Relaxed structures from a DFT study of Pd on La's site in La2O3 (P-3m1)

They can include metastable forms and reference structures, such as a clean host or a free molecule. Learned potentials proposed many of the starting structures, and made any amorphous part.

A periodic cell (La23O36Pd, charge +2, net moment 1 μB), relaxed in HSE06:
60
Lattice="7.8705 0 -6.1266 -3.9353 6.8161 -6.1266 3.9353 6.8161 6.1266" pbc="T T T"
O 3.829 9.003 -8.615
O 1.885 5.849 -8.464
O 5.861 5.675 -8.32
La 3.857 4.564 -7.684
La 5.829 7.892 -7.65
La 1.96 7.948 -7.438
O 5.487 3.607 -6.188
O 3.897 6.924 -6.177
O 2.041 10.116 -6.166
O 0.129 6.818 -6.1
O 7.716 6.839 -6.093
O 5.713 10.226 -6.132
O 2.034 3.505 -6.021
O 7.249 0.873 -5.319
La 3.822 2.429 -4.681
La 5.82 12.401 -4.681
La -2.009 5.597 -4.58
La 5.857 5.657 -4.625
La 7.81 9.023 -4.592
La 1.896 5.664 -4.471
La 0.021 9.067 -4.547
La 3.898 9.093 -4.526
Pd 8.574 2.589 -4.325
O 7.882 4.414 -4.127
O -1.972 7.891 -4.04
O 7.8 11.318 -4.016
O -0.05 4.537 -3.869
O 5.828 7.915 -3.904
O 3.867 11.369 -3.91
O 3.901 4.645 -3.827
O 1.952 7.929 -3.831
O 4.009 2.257 -2.232
O 9.778 5.666 -2.166
O 7.804 9.058 -2.186
O -0.049 2.276 -2.119
O 5.978 5.654 -2.12
O -0.064 9.072 -2.14
O 3.924 9.115 -2.061
O 1.923 12.57 -2.106
O 1.915 5.613 -1.968
La 7.87 4.398 -1.583
La 1.964 1.218 -1.494
La 3.997 4.559 -1.487
La 5.863 7.946 -1.512
La -0.019 11.314 -1.544
La 3.904 11.431 -1.502
La -0.104 4.507 -1.381
La 1.936 7.945 -1.439
La 9.778 8.001 -1.445
O -0.004 13.527 -0.069
O 3.962 6.774 0.044
O 1.93 10.262 0
O 1.879 3.238 0.193
O 8.012 6.998 0.246
La 2.012 5.71 1.533
La 5.903 5.778 1.57
La 3.886 9.111 1.565
O 3.962 4.544 2.179
O 1.937 7.948 2.152
O 5.858 8.028 2.205

A periodic cell (La23O36Pd, charge +1), relaxed in HSE06:
60
Lattice="7.8705 0 -6.1266 -3.9353 6.8161 -6.1266 3.9353 6.8161 6.1266" pbc="T T T"
O 5.912 5.685 -8.335
O 1.867 5.787 -8.327
La 3.822 4.632 -7.691
La 5.85 7.883 -7.582
La 1.936 8.036 -7.582
O 3.936 9.087 -7.215
O 1.996 3.492 -6.222
O 4.016 6.472 -6.085
O 7.842 6.571 -6.073
O -0.193 6.965 -6.074
O 6.166 10.457 -6.085
O 7.85 0.473 -6.037
O 6.325 3.19 -6.035
Pd 7.872 2.271 -4.922
La 3.938 9.085 -4.652
La 4.056 2.231 -4.591
La 2.035 5.613 -4.616
La 5.997 5.605 -4.609
La -1.993 5.805 -4.591
La -0.111 9.046 -4.61
La 7.897 9.175 -4.615
La 5.923 12.614 -4.609
O -0.035 4.583 -4.079
O 4.035 4.485 -3.968
O 1.978 7.932 -4.024
O 5.918 7.969 -4.022
O 3.916 11.36 -4.026
O 7.871 11.473 -3.967
O 6.301 1.401 -3.874
O 7.903 4.065 -3.871
O -2.395 8.163 -3.873
O 0.001 2.274 -2.386
O 3.935 2.262 -2.208
O 2.001 5.605 -2.178
O 6.049 5.715 -2.2
O 9.829 5.686 -2.206
O -0.039 8.946 -2.202
O 3.936 9.088 -2.153
O 7.922 9.153 -2.176
O 1.887 12.505 -2.175
La 1.911 1.171 -1.57
La -0.003 4.479 -1.57
La 4.072 4.6 -1.565
La 1.998 7.885 -1.557
La 5.946 8.01 -1.557
La 9.9 7.982 -1.57
La -0.02 11.216 -1.567
La 3.865 11.367 -1.558
La 7.959 4.53 -1.455
O 3.996 6.749 -0.094
O 1.882 10.207 -0.095
O 5.567 3.514 0.041
O 1.569 3.153 0.09
O 8.097 6.91 0.051
La 3.935 9.09 1.42
La 1.873 5.592 1.538
La 5.816 5.656 1.513
O 1.955 7.899 2.049
O 5.953 7.963 2.048
O 3.838 4.487 2.159

A periodic cell (La23O36Pd, net moment 1 μB), relaxed in HSE06:
60
Lattice="7.8705 0 -6.1266 -3.9353 6.8161 -6.1266 3.9353 6.8161 6.1266" pbc="T T T"
O 4.008 9.137 -8.503
O 5.924 5.753 -8.387
O 1.976 5.726 -8.269
La 2.003 8.005 -7.774
La 3.966 4.558 -7.65
La 5.918 7.964 -7.627
O 5.688 3.674 -6.256
O 4.064 6.91 -6.156
O 5.871 10.139 -6.206
O 1.93 3.439 -6.096
O 7.838 6.857 -6.102
O 2.087 10.171 -6.149
O -0.006 6.788 -6.043
La -1.993 5.642 -4.652
La 0.118 9.084 -4.677
La 3.929 2.33 -4.575
La 1.9 5.66 -4.589
La 5.872 5.681 -4.634
La 3.976 9.074 -4.605
La 7.891 9.068 -4.583
La 5.952 12.56 -4.599
Pd 8.703 2.776 -4.22
O -2.028 8.033 -4.114
O 5.694 1.089 -3.952
O 7.9 4.494 -4.046
O 2.01 7.916 -3.951
O 3.998 11.358 -3.966
O -0.026 4.524 -3.919
O 3.908 4.599 -3.904
O 5.924 7.938 -3.917
O 7.875 11.332 -3.948
O 0.012 9.033 -2.276
O 5.927 5.651 -2.182
O 9.814 5.681 -2.246
O 3.945 9.082 -2.153
O 2.022 12.498 -2.189
O -0.007 2.266 -2.118
O 1.931 5.644 -2.088
O 7.888 9.055 -2.149
O 3.883 2.328 -2.043
La 0.006 11.355 -1.56
La 3.961 4.601 -1.516
La 7.899 4.556 -1.471
La 5.93 7.945 -1.51
La 1.966 7.954 -1.525
La 3.975 11.36 -1.528
La 1.909 1.102 -1.43
La -0.088 4.521 -1.436
La 9.861 7.938 -1.449
O 0.001 13.321 -0.173
O 7.859 6.757 -0.061
O 3.928 6.822 0.002
O 1.945 10.219 0.011
O 1.854 3.376 0.208
La 2.054 5.745 1.489
La 5.986 5.714 1.542
La 3.954 9.101 1.541
O 4.003 4.553 2.087
O 1.998 7.967 2.202
O 5.913 7.972 2.205

A periodic cell (La23O36Pd, charge -1), relaxed in HSE06:
60
Lattice="7.8705 0 -6.1266 -3.9353 6.8161 -6.1266 3.9353 6.8161 6.1266" pbc="T T T"
O 4.001 9.13 -8.498
O 1.974 5.697 -8.304
O 5.914 5.722 -8.34
La 2 7.979 -7.766
La 3.948 4.542 -7.656
La 5.921 7.973 -7.69
O 5.651 3.598 -6.28
O 3.983 6.897 -6.174
O 5.878 10.148 -6.206
O 2.071 10.194 -6.169
O 1.916 3.423 -6.104
O 0.034 6.743 -6.095
O 7.859 6.883 -6.13
La 3.92 2.306 -4.571
La -1.992 5.661 -4.629
La 1.903 5.666 -4.589
La 5.868 5.661 -4.636
La 0.068 9.091 -4.648
La 3.959 9.074 -4.636
La 7.877 9.056 -4.606
La 5.942 12.539 -4.621
Pd 8.786 2.814 -4.174
O 7.854 4.59 -4.06
O -1.945 7.939 -4.104
O 7.871 11.326 -3.962
O 3.981 11.356 -3.982
O 5.676 1.056 -3.948
O -0.024 4.524 -3.898
O 3.897 4.578 -3.904
O 1.998 7.917 -3.949
O 5.906 7.93 -3.947
O 5.893 5.658 -2.182
O 9.817 5.697 -2.209
O 0.031 9.054 -2.245
O 3.942 9.086 -2.186
O 7.859 9.053 -2.178
O 2.019 12.497 -2.187
O -0.008 2.272 -2.095
O 1.929 5.643 -2.084
O 3.876 2.307 -2.044
La 7.881 4.547 -1.546
La 3.945 4.579 -1.495
La 5.907 7.943 -1.52
La 1.975 7.952 -1.514
La 0.003 11.361 -1.549
La 3.969 11.358 -1.529
La 1.9 1.091 -1.403
La -0.08 4.523 -1.41
La 9.838 7.964 -1.432
O 0.007 13.329 -0.179
O 7.823 6.796 -0.057
O 3.944 6.837 -0.009
O 1.977 10.189 0
O 1.926 3.407 0.211
La 2.015 5.721 1.522
La 5.975 5.715 1.528
La 3.941 9.103 1.552
O 4.005 4.569 2.117
O 1.989 7.975 2.215
O 5.893 7.966 2.222

A periodic cell (La23O36Pd, charge -2, net moment 1 μB), relaxed in HSE06:
60
Lattice="7.8705 0 -6.1266 -3.9353 6.8161 -6.1266 3.9353 6.8161 6.1266" pbc="T T T"
O 1.954 5.612 -8.353
O 5.929 5.708 -8.288
La 1.917 7.861 -7.714
La 5.975 7.961 -7.712
La 3.944 4.498 -7.648
O 3.925 9.071 -7.621
O 5.608 3.472 -6.289
O 0.017 6.692 -6.169
O 3.87 6.537 -6.053
O 6.149 10.248 -6.109
La 3.937 9.066 -4.788
La 0.028 9.164 -4.655
La 3.953 2.212 -4.574
La 1.942 5.65 -4.633
La 5.788 5.609 -4.648
La -1.96 5.661 -4.62
La 7.858 9.066 -4.649
La 5.982 12.489 -4.641
Pd 8.742 2.789 -4.274
O 5.856 7.913 -4.071
O 1.982 7.951 -4.073
O 3.972 11.316 -4.097
O 7.798 4.621 -4.002
O -1.909 7.893 -4.032
O 5.772 1.036 -3.904
O -0.021 4.498 -3.908
O 3.874 4.462 -3.897
O 7.929 11.333 -3.94
O 0.043 9.069 -2.265
O 3.929 9.067 -2.29
O 1.921 5.692 -2.188
O 5.849 5.673 -2.202
O 9.771 5.702 -2.173
O 7.814 9.017 -2.233
O 2.027 12.466 -2.232
O 3.891 2.228 -2.083
O -0.007 2.259 -2.097
La 7.828 4.584 -1.571
La 5.862 7.946 -1.578
La 1.987 7.953 -1.576
La 3.943 11.307 -1.582
La -0.016 4.521 -1.456
La 3.885 4.526 -1.495
La 9.81 7.988 -1.456
La -0.016 11.367 -1.533
La 1.906 1.06 -1.45
O 0.055 13.323 -0.173
O 7.813 6.824 -0.055
O 0.034 6.88 -0.058
O 2.069 3.55 -0.007
O 3.907 6.876 -0.037
O 2.022 10.161 -0.042
O 5.8 10.178 -0.039
O 5.719 3.561 0.07
La 1.956 5.717 1.533
La 5.922 5.676 1.491
La 3.937 9.078 1.529
O 3.922 4.617 2.178
O 5.877 7.947 2.21
O 1.986 7.969 2.214

A periodic cell (La23O36Pd, charge -3), relaxed in HSE06:
60
Lattice="7.8705 0 -6.1266 -3.9353 6.8161 -6.1266 3.9353 6.8161 6.1266" pbc="T T T"
O 1.954 5.586 -8.348
O 5.932 5.711 -8.278
La 1.885 7.832 -7.689
La 5.935 7.993 -7.733
La 3.954 4.483 -7.648
O 3.855 9.015 -7.255
O 5.585 3.427 -6.281
O 0 6.687 -6.203
O 6.188 10.284 -6.108
O 3.859 6.429 -6.045
La 3.922 9.077 -4.793
La 1.954 5.65 -4.657
La 5.803 5.595 -4.662
La 7.865 9.06 -4.67
La -0.028 9.213 -4.651
La 3.974 2.2 -4.573
La -1.958 5.666 -4.614
La 5.989 12.48 -4.643
O 5.854 7.912 -4.107
O 1.951 7.982 -4.125
O 3.969 11.325 -4.099
Pd 8.756 2.764 -4.004
O 7.793 4.58 -3.967
O -1.892 7.882 -3.997
O 5.777 1.007 -3.875
O -0.016 4.492 -3.929
O 3.886 4.452 -3.913
O 7.941 11.328 -3.94
O 1.924 5.751 -2.271
O 7.819 9.004 -2.263
O 3.921 9.064 -2.28
O 5.896 5.696 -2.232
O 0.053 9.078 -2.244
O 2.025 12.481 -2.238
O 3.909 2.208 -2.104
O -0.014 2.258 -2.116
O 9.756 5.718 -2.149
La 7.837 4.524 -1.59
La 5.864 7.94 -1.593
La 1.978 7.96 -1.594
La 3.931 11.307 -1.59
La 1.913 1.091 -1.465
La 0.043 4.528 -1.484
La 3.895 4.545 -1.521
La 9.812 7.987 -1.472
La -0.03 11.38 -1.535
O 2.126 3.676 -0.248
O 0.063 13.326 -0.159
O 3.947 6.895 -0.062
O 5.798 10.164 -0.057
O 0.072 6.831 -0.045
O 7.821 6.87 -0.031
O 2.025 10.164 -0.04
O 5.642 3.647 0.08
La 1.919 5.661 1.532
La 5.918 5.687 1.474
La 3.932 9.067 1.513
O 3.917 4.646 2.189
O 1.986 7.948 2.189
O 5.874 7.963 2.213

A periodic cell (La23O36Pd, charge +3), relaxed in HSE06:
60
Lattice="7.8705 0 -6.1266 -3.9353 6.8161 -6.1266 3.9353 6.8161 6.1266" pbc="T T T"
O 3.874 9.048 -8.575
O 1.858 5.832 -8.454
O 5.866 5.687 -8.34
La 3.852 4.592 -7.695
La 5.835 7.875 -7.599
La 1.978 7.948 -7.462
O 5.503 3.594 -6.221
O 3.9 6.909 -6.193
O 7.816 13.533 -6.172
O 7.705 6.818 -6.099
O 0.1 6.867 -6.077
O 2.009 10.073 -6.148
O 5.718 10.22 -6.09
O 2.032 3.507 -6.021
O 7.172 0.753 -5.398
La 3.84 2.433 -4.712
La 5.752 12.32 -4.66
La -1.971 5.572 -4.57
La 5.873 5.652 -4.608
La 7.78 9.049 -4.619
La 0.07 9.06 -4.578
La 1.907 5.65 -4.475
La 3.881 9.06 -4.514
Pd 8.7 2.696 -4.232
O 7.919 4.431 -4.088
O -2.036 7.954 -4.036
O 7.808 11.348 -4.029
O -0.05 4.53 -3.872
O 5.818 7.905 -3.91
O 3.819 11.335 -3.892
O 3.913 4.644 -3.839
O 1.956 7.903 -3.819
O 4.036 2.251 -2.268
O 7.757 9.094 -2.223
O -0.05 2.253 -2.117
O 5.994 5.652 -2.099
O 9.809 5.688 -2.147
O -0.064 9.045 -2.146
O 1.899 12.595 -2.078
O 1.916 5.597 -1.97
O 3.907 9.109 -2.041
La 9.698 8.043 -1.556
La -0.009 11.274 -1.564
La 2.01 1.243 -1.546
La 7.883 4.427 -1.535
La 4.005 4.553 -1.494
La 5.838 7.951 -1.52
La 3.877 11.426 -1.485
La -0.115 4.503 -1.386
La 1.928 7.916 -1.439
O 1.928 10.318 0.016
O 3.951 6.758 0.071
O 1.934 3.268 0.228
O 8.064 6.99 0.23
La 2.059 5.726 1.527
La 5.882 5.777 1.58
La 3.894 9.111 1.556
O 1.91 7.97 2.127
O 3.984 4.527 2.19
O 5.877 8.033 2.177

A periodic cell (La23O36Pd, charge +3), relaxed in DD-RSH-CAM:
60
Lattice="7.8705 0 -6.1266 -3.9353 6.8161 -6.1266 3.9353 6.8161 6.1266" pbc="T T T"
O 3.765 8.973 -8.654
O 5.857 5.706 -8.367
O 1.863 5.832 -8.448
La 3.865 4.58 -7.693
La 5.8 7.877 -7.608
La 1.933 7.943 -7.432
O 5.537 3.641 -6.205
O 3.917 6.948 -6.195
O 2.036 10.098 -6.165
O 7.707 6.792 -6.073
O -3.822 6.895 -6.086
O 0.081 6.866 -6.078
O 5.684 10.212 -6.133
O 2.057 3.517 -6.029
O 7.414 0.963 -5.158
La 3.825 2.446 -4.699
La -2 5.585 -4.594
La 5.917 5.647 -4.613
La 7.807 9.033 -4.594
La 5.779 12.377 -4.648
La 1.908 5.652 -4.473
La 0.026 9.046 -4.547
La 3.892 9.072 -4.515
Pd 8.418 2.485 -4.394
O 8.008 4.346 -4.036
O -2.063 7.983 -4.012
O 7.797 11.336 -4.043
O -0.045 4.535 -3.899
O 5.834 7.914 -3.903
O 3.851 11.359 -3.907
O 3.938 4.674 -3.843
O 1.936 7.922 -3.833
O -0.071 2.266 -2.169
O 4.008 2.275 -2.247
O 7.803 9.077 -2.196
O 6.031 5.66 -2.113
O 9.825 5.678 -2.122
O -0.079 9.046 -2.145
O 1.885 12.566 -2.107
O 1.929 5.601 -1.983
O 3.913 9.111 -2.05
La 7.894 4.374 -1.566
La 1.965 1.238 -1.548
La 4.039 4.578 -1.522
La 1.932 7.923 -1.45
La 5.859 7.961 -1.53
La 9.758 8.012 -1.483
La -0.012 11.274 -1.547
La 3.882 11.428 -1.505
La -0.11 4.506 -1.43
O 1.908 10.288 -0.001
O 3.951 6.733 0.056
O 1.701 3.131 0.183
O 8.143 7.05 0.288
La 2.031 5.72 1.548
La 3.88 9.107 1.547
La 5.874 5.761 1.581
O 1.919 7.939 2.145
O 3.948 4.503 2.171
O 5.864 8.018 2.158

A periodic cell (La23O36Pd, charge +2, net moment 1 μB), relaxed in DD-RSH-CAM:
60
Lattice="7.8705 0 -6.1266 -3.9353 6.8161 -6.1266 3.9353 6.8161 6.1266" pbc="T T T"
O 3.841 9.007 -8.613
O 1.883 5.844 -8.468
O 5.848 5.684 -8.322
La 3.855 4.562 -7.69
La 5.833 7.892 -7.642
La 1.96 7.942 -7.443
O 5.48 3.624 -6.186
O 3.897 6.939 -6.184
O 2.04 10.097 -6.171
O 0.136 6.837 -6.099
O 7.719 6.83 -6.088
O 5.707 10.237 -6.131
O 2.038 3.511 -6.015
O 7.251 0.837 -5.336
La 3.806 2.44 -4.689
La 5.824 12.401 -4.683
La -2.02 5.607 -4.572
La 5.876 5.646 -4.618
La 7.815 9.024 -4.584
La 1.892 5.668 -4.468
La 0.025 9.061 -4.542
La 3.903 9.089 -4.525
Pd 8.561 2.566 -4.326
O 7.91 4.397 -4.106
O -1.973 7.908 -4.02
O 7.803 11.313 -4.013
O -0.056 4.547 -3.873
O 5.836 7.914 -3.908
O 3.866 11.367 -3.915
O 3.903 4.656 -3.829
O 1.955 7.932 -3.826
O 4.003 2.259 -2.239
O 9.778 5.663 -2.164
O 7.807 9.056 -2.183
O -0.062 2.282 -2.122
O 5.985 5.648 -2.123
O -0.061 9.077 -2.139
O 3.931 9.123 -2.065
O 1.925 12.57 -2.112
O 1.914 5.617 -1.97
La 7.872 4.391 -1.58
La 1.952 1.224 -1.503
La 4.002 4.562 -1.498
La 5.861 7.941 -1.525
La -0.013 11.318 -1.545
La 3.904 11.437 -1.515
La -0.111 4.52 -1.402
La 1.945 7.955 -1.444
La 9.777 7.991 -1.431
O 0.007 13.504 -0.078
O 3.962 6.763 0.04
O 1.931 10.272 -0.002
O 1.851 3.205 0.212
O 8.015 7.009 0.258
La 2.017 5.714 1.543
La 5.903 5.781 1.58
La 3.875 9.121 1.57
O 3.96 4.537 2.179
O 1.935 7.944 2.152
O 5.847 8.031 2.202

A periodic cell (La23O36Pd, charge +1), relaxed in DD-RSH-CAM:
60
Lattice="7.8705 0 -6.1266 -3.9353 6.8161 -6.1266 3.9353 6.8161 6.1266" pbc="T T T"
O 5.91 5.678 -8.338
O 1.857 5.798 -8.332
La 3.805 4.645 -7.695
La 5.836 7.873 -7.597
La 1.932 8.053 -7.596
O 3.935 9.088 -7.185
O 1.993 3.499 -6.225
O 4.027 6.456 -6.085
O 7.839 6.55 -6.075
O -0.212 6.977 -6.073
O 6.172 10.476 -6.086
O 7.846 0.516 -6.026
O 6.365 3.173 -6.025
Pd 7.872 2.272 -4.911
La 4.062 2.223 -4.583
La 2.043 5.6 -4.611
La 6.006 5.608 -4.616
La -1.988 5.81 -4.583
La -0.11 9.037 -4.614
La 3.937 9.087 -4.649
La 7.904 9.191 -4.612
La 5.915 12.621 -4.613
O -0.031 4.581 -4.079
O 4.046 4.481 -3.968
O 1.983 7.92 -4.026
O 5.924 7.978 -4.025
O 3.903 11.363 -4.027
O 7.869 11.484 -3.967
O 6.301 1.408 -3.865
O 7.911 4.063 -3.863
O -2.401 8.159 -3.866
O 0.002 2.273 -2.389
O 3.93 2.267 -2.212
O 2.007 5.596 -2.177
O 6.061 5.719 -2.207
O 9.838 5.686 -2.21
O -0.042 8.931 -2.207
O 3.936 9.089 -2.152
O 7.924 9.163 -2.177
O 1.879 12.503 -2.177
La 1.914 1.171 -1.568
La -0.004 4.479 -1.568
La 4.089 4.606 -1.568
La 2.002 7.881 -1.568
La 5.948 8.015 -1.566
La 9.898 7.981 -1.568
La -0.019 11.195 -1.567
La 3.863 11.367 -1.567
La 7.973 4.525 -1.467
O 4.005 6.748 -0.102
O 1.88 10.198 -0.1
O 5.547 3.512 0.04
O 1.535 3.128 0.102
O 8.116 6.92 0.052
La 3.936 9.086 1.426
La 1.863 5.597 1.543
La 5.799 5.655 1.514
O 1.952 7.903 2.049
O 5.955 7.96 2.049
O 3.828 4.482 2.16

A periodic cell (La23O36Pd, net moment 1 μB), relaxed in DD-RSH-CAM:
60
Lattice="7.8705 0 -6.1266 -3.9353 6.8161 -6.1266 3.9353 6.8161 6.1266" pbc="T T T"
O 4.008 9.137 -8.509
O 5.926 5.755 -8.393
O 1.973 5.728 -8.267
La 2 8.008 -7.779
La 3.97 4.562 -7.653
La 5.917 7.967 -7.63
O 5.686 3.687 -6.258
O 4.07 6.916 -6.157
O 5.866 10.136 -6.206
O 1.925 3.439 -6.095
O 7.837 6.853 -6.101
O 2.087 10.169 -6.149
O -0.014 6.79 -6.038
La 0.117 9.084 -4.666
La 3.922 2.333 -4.571
La -1.994 5.647 -4.648
La 1.897 5.659 -4.585
La 5.877 5.682 -4.636
La 3.973 9.072 -4.603
La 7.893 9.068 -4.579
La 5.949 12.557 -4.592
Pd 8.698 2.773 -4.216
O -2.023 8.052 -4.097
O 7.914 4.489 -4.035
O 3.999 11.356 -3.964
O 5.677 1.083 -3.947
O -0.026 4.523 -3.917
O 3.91 4.601 -3.907
O 2.009 7.913 -3.949
O 5.925 7.94 -3.917
O 7.875 11.333 -3.945
O 0.018 9.035 -2.269
O 5.931 5.651 -2.192
O 9.82 5.681 -2.245
O 3.946 9.078 -2.155
O 7.889 9.056 -2.151
O 2.026 12.503 -2.192
O -0.008 2.267 -2.121
O 1.935 5.64 -2.093
O 3.88 2.334 -2.045
La 0.013 11.36 -1.559
La 3.969 4.605 -1.529
La 7.902 4.554 -1.477
La 5.933 7.944 -1.519
La 9.86 7.933 -1.462
La 1.966 7.95 -1.529
La 3.976 11.357 -1.533
La 1.91 1.104 -1.439
La -0.088 4.524 -1.446
O 0.005 13.316 -0.17
O 7.857 6.752 -0.066
O 3.927 6.817 -0.001
O 1.948 10.218 0.013
O 1.835 3.366 0.224
La 2.054 5.739 1.494
La 5.987 5.713 1.545
La 3.951 9.101 1.544
O 4.005 4.553 2.091
O 1.997 7.965 2.203
O 5.912 7.974 2.205

A periodic cell (La23O36Pd, charge -1), relaxed in DD-RSH-CAM:
60
Lattice="7.8705 0 -6.1266 -3.9353 6.8161 -6.1266 3.9353 6.8161 6.1266" pbc="T T T"
O 4.011 9.139 -8.501
O 1.974 5.699 -8.297
O 5.918 5.724 -8.343
La 2 7.983 -7.779
La 3.953 4.542 -7.663
La 5.918 7.977 -7.693
O 5.641 3.614 -6.279
O 3.988 6.909 -6.184
O 5.879 10.146 -6.202
O 2.076 10.188 -6.172
O 1.907 3.425 -6.101
O 0.026 6.736 -6.086
O 7.86 6.881 -6.128
La 3.914 2.307 -4.563
La -1.993 5.67 -4.62
La 1.899 5.669 -4.582
La 5.869 5.658 -4.628
La 0.066 9.088 -4.635
La 3.958 9.07 -4.632
La 7.876 9.056 -4.596
La 5.941 12.537 -4.605
Pd 8.789 2.817 -4.172
O 7.864 4.587 -4.053
O -1.942 7.953 -4.093
O 7.875 11.327 -3.958
O 3.983 11.354 -3.982
O 5.654 1.047 -3.943
O -0.024 4.524 -3.897
O 3.894 4.578 -3.907
O 1.997 7.915 -3.949
O 5.907 7.927 -3.947
O 5.893 5.656 -2.188
O 9.819 5.699 -2.208
O 7.861 9.049 -2.177
O 0.032 9.055 -2.242
O 3.942 9.081 -2.188
O 2.025 12.504 -2.188
O -0.008 2.271 -2.095
O 1.928 5.639 -2.089
O 3.874 2.313 -2.044
La 7.88 4.546 -1.556
La 0.009 11.369 -1.557
La 3.947 4.583 -1.511
La 1.974 7.95 -1.525
La 5.906 7.94 -1.533
La 3.971 11.356 -1.539
La 1.902 1.095 -1.416
La -0.079 4.52 -1.423
La 9.84 7.963 -1.446
O 0.009 13.316 -0.176
O 7.821 6.793 -0.063
O 3.941 6.834 -0.01
O 1.976 10.183 -0.002
O 1.923 3.406 0.225
La 2.014 5.716 1.532
La 5.977 5.712 1.538
La 3.936 9.103 1.559
O 4.007 4.569 2.116
O 1.987 7.973 2.217
O 5.89 7.968 2.22

A periodic cell (La23O36Pd, charge -2, net moment 1 μB), relaxed in DD-RSH-CAM:
60
Lattice="7.8705 0 -6.1266 -3.9353 6.8161 -6.1266 3.9353 6.8161 6.1266" pbc="T T T"
O 1.95 5.619 -8.352
O 5.933 5.705 -8.29
La 3.94 4.498 -7.654
La 1.915 7.866 -7.718
La 5.984 7.958 -7.714
O 3.929 9.074 -7.639
O 5.597 3.472 -6.285
O 0.018 6.689 -6.175
O 3.865 6.535 -6.054
O 6.158 10.24 -6.102
La 3.933 9.066 -4.787
La 3.946 2.218 -4.57
La 1.941 5.646 -4.635
La 5.786 5.609 -4.648
La -1.958 5.661 -4.616
La 7.862 9.069 -4.64
La 0.03 9.164 -4.647
La 5.988 12.484 -4.634
Pd 8.719 2.776 -4.292
O 1.987 7.949 -4.076
O 5.85 7.913 -4.072
O 3.977 11.311 -4.101
O 7.796 4.632 -3.99
O -1.9 7.889 -4.018
O 5.76 1.033 -3.898
O -0.024 4.499 -3.899
O 3.876 4.465 -3.898
O 7.933 11.334 -3.938
O 0.045 9.065 -2.264
O 3.929 9.06 -2.3
O 1.916 5.687 -2.197
O 5.847 5.676 -2.21
O 9.772 5.706 -2.165
O 7.82 9.009 -2.231
O 2.034 12.475 -2.236
O 3.887 2.227 -2.085
O -0.003 2.265 -2.098
La 7.826 4.595 -1.573
La 1.986 7.949 -1.582
La 5.861 7.945 -1.582
La 3.944 11.301 -1.589
La 1.906 1.063 -1.458
La -0.016 4.523 -1.459
La 3.885 4.525 -1.498
La 9.818 7.988 -1.457
La -0.011 11.371 -1.537
O 0.069 13.319 -0.166
O 7.81 6.825 -0.058
O 0.036 6.884 -0.061
O 2.074 3.564 -0.005
O 3.903 6.88 -0.036
O 2.029 10.151 -0.045
O 5.789 10.173 -0.041
O 5.716 3.566 0.072
La 1.953 5.723 1.547
La 5.919 5.669 1.495
La 3.936 9.079 1.531
O 3.919 4.616 2.179
O 5.879 7.947 2.215
O 1.987 7.973 2.228

A periodic cell (La23O36Pd, charge -3), relaxed in DD-RSH-CAM:
60
Lattice="7.8705 0 -6.1266 -3.9353 6.8161 -6.1266 3.9353 6.8161 6.1266" pbc="T T T"
O 1.949 5.587 -8.35
O 5.938 5.714 -8.281
La 3.954 4.485 -7.653
La 1.882 7.826 -7.687
La 5.938 7.991 -7.737
O 3.855 9.016 -7.247
O 5.571 3.425 -6.275
O 0.003 6.686 -6.21
O 6.199 10.277 -6.108
O 3.854 6.416 -6.041
La 3.919 9.071 -4.791
La 1.956 5.647 -4.661
La 5.8 5.592 -4.663
La 7.87 9.059 -4.663
La 3.964 2.199 -4.575
La -1.955 5.669 -4.608
La -0.027 9.22 -4.645
La 5.993 12.478 -4.638
O 5.851 7.909 -4.113
O 1.951 7.983 -4.129
O 3.973 11.319 -4.105
Pd 8.75 2.76 -4.005
O 7.793 4.582 -3.958
O -1.887 7.884 -3.986
O 5.757 0.999 -3.863
O 3.889 4.45 -3.913
O -0.019 4.494 -3.92
O 7.946 11.33 -3.942
O 1.92 5.75 -2.283
O 7.822 9 -2.267
O 3.923 9.059 -2.283
O 5.9 5.696 -2.245
O 0.054 9.074 -2.245
O 2.034 12.49 -2.243
O 3.909 2.204 -2.104
O -0.015 2.263 -2.115
O 9.756 5.721 -2.144
La 7.836 4.531 -1.597
La 5.865 7.939 -1.597
La 1.981 7.957 -1.599
La 3.931 11.3 -1.594
La 1.912 1.094 -1.472
La 0.05 4.534 -1.488
La 3.895 4.543 -1.524
La 9.809 7.987 -1.471
La -0.024 11.386 -1.541
O 2.127 3.697 -0.246
O 0.076 13.317 -0.154
O 0.074 6.834 -0.05
O 3.951 6.902 -0.064
O 5.786 10.161 -0.056
O 7.815 6.867 -0.036
O 2.031 10.156 -0.04
O 5.636 3.66 0.082
La 1.915 5.665 1.537
La 5.915 5.687 1.477
La 3.931 9.068 1.512
O 3.915 4.649 2.189
O 1.988 7.949 2.202
O 5.873 7.966 2.222
